Relaxed structures: NiCoIn

In NiCoIn, every Co atom was replaced by Ag or Au. Each began in the structure of NiCoIn, and the atoms and the lattice relaxed within its symmetry.

NiAuIn (P63/mmc), held on the lattice of NiCoIn, spin-polarized, relaxed in PBE (GPAW):
{"group": "P6_3/mmc", "cell": {"a": 4.342, "c": 5.176}, "sites": [["Au", "2c", "1/3", "2/3", 0.25], ["In", "2d", "1/3", "2/3", 0.75], ["Ni", "2a", 0, 0, 0]]}
